Computed properties of YAlPAs (R3m)

This crystal was built from InAlPAs (R3m; itself made from InAs by substitution) by replacing In by Y.

We optimised the atoms and lattice with plane-wave LDA in VASP, keeping the symmetry. We then ran the hybrid HSE06@PBE (GPAW) and r2SCAN (VASP) on the result. For comparison we relaxed it with the machine-learned potential PET-OMat-S.

Computing times, on virtual CPUs of a shared server
Method | k-points | One run
LDA (VASP) | 10×10×10 | not given
r2SCAN (VASP) | 10×10×10 | not given
HSE06@PBE (GPAW) | 6×6×6 | 12 min on 2 CPUs
PET-OMat-S | n/a | under 1 s on 1 CPU
One run is the wall time to compute the 4-atom cell from scratch, at fixed geometry with those k-points, plus any analysis of its bands, orbitals and charges, which differs between methods.

A machine-learned potential finds that this structure, once disturbed, distorts and gains at least 152 meV per atom. The formation energy's elemental references include orthorhombic P. In LDA, the conduction edge lies off the points of symmetry and was only roughly located, which at times puts the electron mass 10% or more off.

Property | Method and value
Band gap (eV) | LDA gives 1.18, HSE06@PBE gives 1.99, r2SCAN gives 1.57
Formation energy (eV/atom) | LDA gives −0.618, PET-OMat-S gives −0.649
Volume per atom (Å³) | LDA gives 25.40, PET-OMat-S gives 26.82
Harmonic-mean electron mass (m_e) | LDA gives 0.494, r2SCAN gives 0.523
Highest TO phonon at Γ (cm⁻¹) | LDA gives 358, PET-OMat-S gives 331

In LDA the gap is indirect; the valence edge is mainly As p and Y d; the conduction edge is mainly Y d and Y p. Local-orbital PBE in the program SIESTA disagrees on the harmonic-mean electron mass, giving 0.171 m_e.

At 0 K, LDA finds no imaginary vibration at the zone centre, though PET-OMat-S finds it unstable against strain.

Trigonal, R3m (No. 160, hexagonal axes), with a = 4.039 Å, c = 21.572 Å
Al 3a (0, 0, 0.3739)
P 3a (0, 0, 0.0080)
As 3a (0, 0, 0.4871)
Y 3a (0, 0, 0.8809)

Y has 3 As at 2.67 and 1 P at 2.74 Å; Al has 1 As at 2.44 and 3 P at 2.44 Å.